Relaxed structures: In4Ga2P3As3

In In4Ga2P3As3, one Ga atom in 4 (next to 1 As and 3 P) was replaced by Mg, Si or Zn. All runs used one cell of 24 atoms, in which the atoms and the lattice relaxed.

In4Ga2P3As3 (Pm), relaxed in r2SCAN (VASP):
{"group": "Pm", "cell": {"a": 7.184, "b": 4.139, "c": 10.161, "beta": 90.28}, "sites": [["As", "1a", 0.4994, 0, 0.0144], ["As", "1b", 0.0018, 0.5, 0.0042], ["As", "1b", 0.6783, 0.5, 0.6586], ["Ga", "1a", 0.5032, 0, 0.2582], ["Ga", "1a", 0.8353, 0, 0.5787], ["In", "1a", 0.1672, 0, 0.9084], ["In", "1b", 0.3293, 0.5, 0.5753], ["In", "1b", 0.6661, 0.5, 0.9168], ["In", "1b", 0.9992, 0.5, 0.2609], ["P", "1a", 0.1519, 0, 0.6554], ["P", "1a", 0.8199, 0, 0.3437], ["P", "1b", 0.3484, 0.5, 0.3253]]}

In4Ga2P3As3 (Pm), relaxed in PBEsol (VASP):
{"group": "Pm", "cell": {"a": 7.153, "b": 4.123, "c": 10.12, "beta": 90.25}, "sites": [["As", "1a", 0.0018, 0, 0.0045], ["As", "1a", 0.6786, 0, 0.6585], ["As", "1b", 0.4988, 0.5, 0.0146], ["Ga", "1b", 0.5029, 0.5, 0.2587], ["Ga", "1b", 0.8358, 0.5, 0.5784], ["In", "1a", 0.3294, 0, 0.5754], ["In", "1a", 0.6657, 0, 0.9167], ["In", "1a", 0.9994, 0, 0.2614], ["In", "1b", 0.167, 0.5, 0.9077], ["P", "1a", 0.3484, 0, 0.3254], ["P", "1b", 0.1523, 0.5, 0.6553], ["P", "1b", 0.82, 0.5, 0.3434]]}

In4Ga2P3As3 (Pm), relaxed in N12 (VASP):
{"group": "Pm", "cell": {"a": 7.125, "b": 4.107, "c": 10.085, "beta": 90.22}, "sites": [["As", "1a", 0.0019, 0, 0.0041], ["As", "1a", 0.6778, 0, 0.6588], ["As", "1b", 0.4986, 0.5, 0.0145], ["Ga", "1b", 0.5034, 0.5, 0.2588], ["Ga", "1b", 0.8358, 0.5, 0.5786], ["In", "1a", 0.3287, 0, 0.5753], ["In", "1a", 0.6657, 0, 0.9171], ["In", "1a", 0.9997, 0, 0.261], ["In", "1b", 0.1669, 0.5, 0.9074], ["P", "1a", 0.3481, 0, 0.3258], ["P", "1b", 0.1525, 0.5, 0.6554], ["P", "1b", 0.821, 0.5, 0.3433]]}

Mg substituting for Ga (next to 1 As and 3 P) in In4Ga2P3As3 (Pm), 1 in 4, relaxed in r2SCAN (VASP):
24
Lattice="0 -8.3068 0 7.1661 -4.1534 0.004 0.0057 4.1534 10.2573" pbc="T T T"
In 2.412 -8.31 0.928
In 2.412 -4.15 0.928
In 5.983 -10.384 0.952
In 5.975 -6.23 0.963
P 6.076 -10.384 3.483
P 6.063 -6.23 3.538
As 2.287 -4.167 3.537
As 2.287 0.013 3.537
In 4.812 -8.334 4.376
Ga 1.127 -6.23 4.355
In 4.812 -4.127 4.376
Ga 1.166 -2.077 4.355
P 1.231 -6.23 6.687
P 1.287 -2.077 6.747
P 4.7 -4.083 6.895
P 4.7 -0.07 6.895
In 7.161 -8.344 7.536
In 7.161 -4.117 7.536
Ga 3.614 -2.077 7.549
Mg 3.575 -6.23 7.592
As 3.59 -2.077 10.09
As 3.604 -6.23 10.187
As 0.017 -4.158 10.176
As 0.017 0.005 10.176

Mg substituting for Ga (next to 1 As and 3 P) in In4Ga2P3As3 (Pm), 1 in 4, relaxed in PBEsol (VASP):
24
Lattice="0 -8.2826 0 7.1388 -4.1413 0.0067 0.0096 4.1413 10.2256" pbc="T T T"
In 2.406 -8.287 0.93
In 2.406 -4.137 0.93
In 5.962 -10.353 0.952
In 5.953 -6.212 0.969
P 6.048 -10.353 3.471
P 6.039 -6.212 3.533
As 2.279 -4.156 3.532
As 2.279 0.015 3.532
Ga 1.117 -6.212 4.339
Ga 1.162 -2.071 4.345
In 4.796 -8.31 4.364
In 4.796 -4.114 4.364
P 1.227 -6.212 6.665
P 1.284 -2.071 6.731
P 4.686 -4.07 6.876
P 4.686 -0.071 6.876
In 7.137 -8.319 7.513
In 7.137 -4.105 7.513
Ga 3.603 -2.071 7.526
Mg 3.565 -6.212 7.559
As 0.023 -4.147 10.142
As 3.581 -2.071 10.059
As 0.023 0.006 10.142
As 3.595 -6.212 10.15

Mg substituting for Ga (next to 1 As and 3 P) in In4Ga2P3As3 (Pm), 1 in 4, relaxed in N12 (VASP):
24
Lattice="0 -8.2424 0 7.1119 -4.1212 0.006 0.0087 4.1212 10.1835" pbc="T T T"
In 2.398 -8.255 0.923
In 2.398 -4.109 0.923
In 5.926 -10.303 0.954
In 5.931 -6.182 0.975
P 6.015 -10.303 3.46
P 6.014 -6.182 3.523
As 2.276 -4.132 3.516
As 2.276 0.011 3.516
Ga 1.108 -6.182 4.31
Ga 1.154 -2.061 4.335
In 4.781 -8.266 4.354
In 4.781 -4.097 4.354
P 1.217 -6.182 6.633
P 1.279 -2.061 6.711
P 4.674 -4.056 6.85
P 4.674 -0.065 6.85
In 7.113 -8.279 7.484
Mg 3.544 -6.182 7.49
In 7.113 -4.084 7.484
Ga 3.594 -2.061 7.491
As 3.568 -2.061 10.023
As 3.581 -6.182 10.08
As 0.019 -4.125 10.109
As 0.019 0.004 10.109

Si substituting for Ga (next to 1 As and 3 P) in In4Ga2P3As3 (Pm), 1 in 4, relaxed in r2SCAN (VASP):
24
Lattice="0 -8.353 0 7.1425 -4.1765 0.0095 0.0134 4.1765 10.11" pbc="T T T"
In 2.386 -8.345 0.808
In 2.386 -4.184 0.808
In 5.939 -6.265 0.945
In 5.939 -10.441 0.965
As 2.306 -4.165 3.435
As 2.306 -0.011 3.435
P 6.061 -6.265 3.502
P 6.058 -2.088 3.556
In 4.788 -8.334 4.314
Ga 1.216 -6.265 4.257
In 4.788 -4.195 4.314
Ga 1.187 -2.088 4.257
P 1.298 -2.088 6.637
P 1.369 -6.265 6.675
P 4.614 -4.234 6.864
P 4.614 0.058 6.864
Si 3.604 -6.265 7.468
In 0.019 -4.154 7.477
Ga 3.583 -2.088 7.478
In 0.019 -0.023 7.477
As 3.581 -6.265 9.879
As 3.588 -2.088 9.955
As 7.119 -4.179 10.089
As 7.119 0.002 10.089

Si substituting for Ga (next to 1 As and 3 P) in In4Ga2P3As3 (Pm), 1 in 4, relaxed in PBEsol (VASP):
24
Lattice="0 -8.3019 0 7.1333 -4.1509 0.0104 0.0147 4.1509 10.0906" pbc="T T T"
In 2.383 -8.297 0.808
In 2.383 -4.156 0.808
In 5.939 -6.226 0.95
In 5.931 -10.377 0.978
As 2.305 -4.141 3.428
As 2.305 -0.01 3.428
P 6.055 -6.226 3.496
P 6.052 -2.075 3.554
Ga 1.21 -6.226 4.249
Ga 1.185 -2.075 4.247
In 4.781 -8.283 4.304
In 4.781 -4.169 4.304
P 1.294 -2.075 6.622
P 1.36 -6.226 6.656
P 4.615 -4.209 6.847
P 4.615 0.058 6.847
Si 3.584 -6.226 7.459
In 0.017 -4.132 7.458
Ga 3.562 -2.075 7.467
In 0.017 -0.019 7.458
As 3.59 -6.226 9.866
As 3.596 -2.075 9.936
As 7.115 -4.156 10.067
As 7.115 0.005 10.067

Si substituting for Ga (next to 1 As and 3 P) in In4Ga2P3As3 (Pm), 1 in 4, relaxed in N12 (VASP):
24
Lattice="0 -8.2862 0 7.0886 -4.1431 0.0086 0.0121 4.1431 10.0346" pbc="T T T"
In 2.372 -8.285 0.8
In 2.372 -4.144 0.8
In 5.891 -6.215 0.944
In 5.899 -10.358 0.96
As 2.291 -4.13 3.41
As 2.291 -0.013 3.41
P 6.008 -6.215 3.474
P 6.006 -2.072 3.527
Ga 1.203 -6.215 4.224
Ga 1.171 -2.072 4.225
In 4.755 -8.268 4.283
In 4.755 -4.162 4.283
P 1.362 -6.215 6.629
P 1.281 -2.072 6.59
P 4.577 -4.213 6.811
P 4.577 0.07 6.811
Si 3.572 -6.215 7.402
In 0.017 -4.119 7.422
Ga 3.552 -2.072 7.42
In 0.017 -0.024 7.422
As 3.562 -6.215 9.79
As 3.56 -2.072 9.883
As 7.065 -4.142 10.016
As 7.065 -0.002 10.016

Zn substituting for Ga (next to 1 As and 3 P) in In4Ga2P3As3 (Pm), 1 in 4, relaxed in r2SCAN (VASP):
24
Lattice="0 -8.2406 0 7.1386 -4.1203 -0.0115 -0.0162 4.1203 10.2108" pbc="T T T"
In 5.926 -10.301 0.943
In 2.407 -8.264 0.891
In 2.407 -4.097 0.891
In 5.948 -6.18 0.952
P 6.041 -10.301 3.484
P 6.038 -6.18 3.515
As 2.281 -4.127 3.499
As 2.281 0.007 3.499
Ga 1.137 -6.18 4.339
Ga 1.162 -2.06 4.33
In 4.779 -8.253 4.369
In 4.779 -4.108 4.369
P 1.284 -6.18 6.689
P 1.273 -2.06 6.712
P 4.634 -4.12 6.888
P 4.634 -0.001 6.888
In 7.118 -8.272 7.494
Zn 3.539 -6.18 7.514
In 7.118 -4.088 7.494
Ga 3.575 -2.06 7.523
As 3.566 -6.18 10.008
As 3.554 -2.06 10.039
As -0.013 -4.119 10.136
As -0.013 -0.002 10.136

Zn substituting for Ga (next to 1 As and 3 P) in In4Ga2P3As3 (Pm), 1 in 4, relaxed in PBEsol (VASP):
24
Lattice="0 -8.2092 0 7.1102 -4.1046 -0.0111 -0.0155 4.1046 10.1765" pbc="T T T"
In 5.899 -10.261 0.945
In 2.401 -8.236 0.89
In 2.401 -4.078 0.89
In 5.924 -6.157 0.955
P 6.016 -10.261 3.475
P 6.011 -6.157 3.505
As 2.274 -4.111 3.489
As 2.274 0.006 3.489
Ga 1.134 -6.157 4.325
Ga 1.154 -2.052 4.317
In 4.763 -8.223 4.358
In 4.763 -4.091 4.358
P 1.285 -6.157 6.671
P 1.266 -2.052 6.693
P 4.613 -4.111 6.87
P 4.613 0.006 6.87
In 7.088 -8.242 7.465
Zn 3.525 -6.157 7.478
In 7.088 -4.072 7.465
Ga 3.562 -2.052 7.493
As 3.554 -6.157 9.958
As 3.54 -2.052 10.003
As -0.013 -4.102 10.1
As -0.013 -0.003 10.1

Zn substituting for Ga (next to 1 As and 3 P) in In4Ga2P3As3 (Pm), 1 in 4, relaxed in N12 (VASP):
24
Lattice="0 -8.1816 0 7.0854 -4.0908 -0.0087 -0.0122 4.0908 10.1427" pbc="T T T"
In 2.391 -8.205 0.889
In 2.391 -4.068 0.889
In 5.877 -10.227 0.954
In 5.904 -6.136 0.955
P 5.991 -10.227 3.469
P 5.986 -6.136 3.492
As 2.268 -4.1 3.48
As 2.268 0.01 3.48
In 4.75 -8.194 4.343
Ga 1.122 -6.136 4.321
In 4.75 -4.078 4.343
Ga 1.148 -2.045 4.294
P 1.273 -6.136 6.656
P 1.259 -2.045 6.666
P 4.611 -4.089 6.839
P 4.611 -0.002 6.839
In 7.069 -8.212 7.444
Zn 3.523 -6.136 7.444
In 7.069 -4.06 7.444
Ga 3.55 -2.045 7.459
As 3.546 -6.136 9.937
As 3.534 -2.045 9.969
As -0.011 -4.086 10.072
As -0.011 -0.005 10.072
